Relaxed structures: Cd2SnO4

Biaxial strain was applied to Cd2SnO4 in the (100) plane. Positive strain is tensile. The atoms and the rest of the lattice relaxed, so that the only stress is the imposed one.

Cd2SnO4 (Pbam), relaxed in r2SCAN+SOC:
{"group": "Pbam", "cell": {"a": 5.586, "b": 9.935, "c": 3.199}, "sites": [["Cd", "4g", 0.06, 0.3233, 0], ["O", "4g", 0.2343, 0.0407, 0], ["O", "4h", 0.136, 0.8082, 0.5], ["Sn", "2b", 0, 0, 0.5]]}

Cd2SnO4 (Pbam), -2.4% biaxial strain in the (100) plane, relaxed in HSE06:
{"group": "Pbam", "cell": {"a": 5.682, "b": 9.733, "c": 3.118}, "sites": [["Cd", "4g", 0.0635, 0.3245, 0], ["O", "4g", 0.234, 0.0401, 0], ["O", "4h", 0.1315, 0.8054, 0.5], ["Sn", "2b", 0, 0, 0.5]]}

Cd2SnO4 (Pbam), -2.4% biaxial strain in the (100) plane, relaxed in PBEsol:
{"group": "Pbam", "cell": {"a": 5.692, "b": 9.69, "c": 3.122}, "sites": [["Cd", "4g", 0.0651, 0.3249, 0], ["O", "4g", 0.2368, 0.0393, 0], ["O", "4h", 0.1308, 0.803, 0.5], ["Sn", "2b", 0, 0, 0.5]]}

Cd2SnO4 (Pbam), -2.4% biaxial strain in the (100) plane, relaxed in r2SCAN:
{"group": "Pbam", "cell": {"a": 5.703, "b": 9.695, "c": 3.123}, "sites": [["Cd", "4g", 0.0644, 0.3247, 0], ["O", "4g", 0.2341, 0.0409, 0], ["O", "4h", 0.1321, 0.8044, 0.5], ["Sn", "2b", 0, 0, 0.5]]}

Cd2SnO4 (Pbam), -2.4% biaxial strain in the (100) plane, relaxed in r2SCAN+SOC:
{"group": "Pbam", "cell": {"a": 5.702, "b": 9.697, "c": 3.123}, "sites": [["Cd", "4g", 0.0644, 0.3247, 0], ["O", "4g", 0.2342, 0.0409, 0], ["O", "4h", 0.1321, 0.8045, 0.5], ["Sn", "2b", 0, 0, 0.5]]}

Cd2SnO4 (Pbam), -1.2% biaxial strain in the (100) plane, relaxed in HSE06:
{"group": "Pbam", "cell": {"a": 5.623, "b": 9.853, "c": 3.156}, "sites": [["Cd", "4g", 0.0608, 0.3238, 0], ["O", "4g", 0.2338, 0.0404, 0], ["O", "4h", 0.1343, 0.8075, 0.5], ["Sn", "2b", 0, 0, 0.5]]}

Cd2SnO4 (Pbam), -1.2% biaxial strain in the (100) plane, relaxed in PBEsol:
{"group": "Pbam", "cell": {"a": 5.631, "b": 9.81, "c": 3.161}, "sites": [["Cd", "4g", 0.0627, 0.3242, 0], ["O", "4g", 0.2371, 0.039, 0], ["O", "4h", 0.1325, 0.8048, 0.5], ["Sn", "2b", 0, 0, 0.5]]}

Cd2SnO4 (Pbam), -1.2% biaxial strain in the (100) plane, relaxed in r2SCAN:
{"group": "Pbam", "cell": {"a": 5.644, "b": 9.815, "c": 3.161}, "sites": [["Cd", "4g", 0.0622, 0.324, 0], ["O", "4g", 0.2343, 0.0407, 0], ["O", "4h", 0.1339, 0.8063, 0.5], ["Sn", "2b", 0, 0, 0.5]]}

Cd2SnO4 (Pbam), -1.2% biaxial strain in the (100) plane, relaxed in r2SCAN+SOC:
{"group": "Pbam", "cell": {"a": 5.643, "b": 9.816, "c": 3.161}, "sites": [["Cd", "4g", 0.0621, 0.324, 0], ["O", "4g", 0.2343, 0.0406, 0], ["O", "4h", 0.1338, 0.8063, 0.5], ["Sn", "2b", 0, 0, 0.5]]}

Cd2SnO4 (Pbam), +1.2% biaxial strain in the (100) plane, relaxed in HSE06:
{"group": "Pbam", "cell": {"a": 5.513, "b": 10.092, "c": 3.233}, "sites": [["Cd", "4g", 0.0558, 0.3226, 0], ["O", "4g", 0.2324, 0.0425, 0], ["O", "4h", 0.1421, 0.8121, 0.5], ["Sn", "2b", 0, 0, 0.5]]}

Cd2SnO4 (Pbam), +1.2% biaxial strain in the (100) plane, relaxed in PBEsol:
{"group": "Pbam", "cell": {"a": 5.513, "b": 10.048, "c": 3.238}, "sites": [["Cd", "4g", 0.0584, 0.3231, 0], ["O", "4g", 0.2369, 0.0395, 0], ["O", "4h", 0.1375, 0.8088, 0.5], ["Sn", "2b", 0, 0, 0.5]]}

Cd2SnO4 (Pbam), +1.2% biaxial strain in the (100) plane, relaxed in r2SCAN:
{"group": "Pbam", "cell": {"a": 5.532, "b": 10.053, "c": 3.238}, "sites": [["Cd", "4g", 0.058, 0.3228, 0], ["O", "4g", 0.234, 0.0412, 0], ["O", "4h", 0.1387, 0.8102, 0.5], ["Sn", "2b", 0, 0, 0.5]]}

Cd2SnO4 (Pbam), +1.2% biaxial strain in the (100) plane, relaxed in r2SCAN+SOC:
{"group": "Pbam", "cell": {"a": 5.531, "b": 10.054, "c": 3.238}, "sites": [["Cd", "4g", 0.0579, 0.3227, 0], ["O", "4g", 0.234, 0.0413, 0], ["O", "4h", 0.1388, 0.8102, 0.5], ["Sn", "2b", 0, 0, 0.5]]}

Cd2SnO4 (Pbam), +2.4% biaxial strain in the (100) plane, relaxed in HSE06:
{"group": "Pbam", "cell": {"a": 5.464, "b": 10.212, "c": 3.271}, "sites": [["Cd", "4g", 0.0534, 0.322, 0], ["O", "4g", 0.2307, 0.0447, 0], ["O", "4h", 0.1479, 0.8149, 0.5], ["Sn", "2b", 0, 0, 0.5]]}

Cd2SnO4 (Pbam), +2.4% biaxial strain in the (100) plane, relaxed in PBEsol:
{"group": "Pbam", "cell": {"a": 5.459, "b": 10.167, "c": 3.276}, "sites": [["Cd", "4g", 0.0564, 0.3225, 0], ["O", "4g", 0.2361, 0.0407, 0], ["O", "4h", 0.1414, 0.8111, 0.5], ["Sn", "2b", 0, 0, 0.5]]}

Cd2SnO4 (Pbam), +2.4% biaxial strain in the (100) plane, relaxed in r2SCAN:
{"group": "Pbam", "cell": {"a": 5.478, "b": 10.172, "c": 3.277}, "sites": [["Cd", "4g", 0.056, 0.3222, 0], ["O", "4g", 0.2332, 0.0424, 0], ["O", "4h", 0.1425, 0.8125, 0.5], ["Sn", "2b", 0, 0, 0.5]]}

Cd2SnO4 (Pbam), +2.4% biaxial strain in the (100) plane, relaxed in r2SCAN+SOC:
{"group": "Pbam", "cell": {"a": 5.478, "b": 10.174, "c": 3.276}, "sites": [["Cd", "4g", 0.0559, 0.3222, 0], ["O", "4g", 0.2333, 0.0424, 0], ["O", "4h", 0.1425, 0.8125, 0.5], ["Sn", "2b", 0, 0, 0.5]]}

Cd2SnO4 (Pbam), +2.4% biaxial strain in the (100) plane, other dimensions held, relaxed in HSE06:
{"group": "Pbam", "cell": {"a": 5.567, "b": 10.212, "c": 3.271}, "sites": [["Cd", "4g", 0.0527, 0.3218, 0], ["O", "4g", 0.2283, 0.0459, 0], ["O", "4h", 0.1494, 0.8151, 0.5], ["Sn", "2b", 0, 0, 0.5]]}

Cd2SnO4 (Pbam), +2.4% biaxial strain in the (100) plane, other dimensions held, relaxed in PBEsol:
{"group": "Pbam", "cell": {"a": 5.571, "b": 10.167, "c": 3.276}, "sites": [["Cd", "4g", 0.0573, 0.3231, 0], ["O", "4g", 0.235, 0.0399, 0], ["O", "4h", 0.1391, 0.8103, 0.5], ["Sn", "2b", 0, 0, 0.5]]}

Cd2SnO4 (Pbam), +2.4% biaxial strain in the (100) plane, other dimensions held, relaxed in r2SCAN:
{"group": "Pbam", "cell": {"a": 5.588, "b": 10.172, "c": 3.277}, "sites": [["Cd", "4g", 0.0567, 0.3226, 0], ["O", "4g", 0.2318, 0.0421, 0], ["O", "4h", 0.1411, 0.8119, 0.5], ["Sn", "2b", 0, 0, 0.5]]}

Cd2SnO4 (Pbam), +2.4% biaxial strain in the (100) plane, other dimensions held, relaxed in r2SCAN+SOC:
{"group": "Pbam", "cell": {"a": 5.586, "b": 10.174, "c": 3.276}, "sites": [["Cd", "4g", 0.0565, 0.3226, 0], ["O", "4g", 0.2317, 0.0422, 0], ["O", "4h", 0.1414, 0.812, 0.5], ["Sn", "2b", 0, 0, 0.5]]}
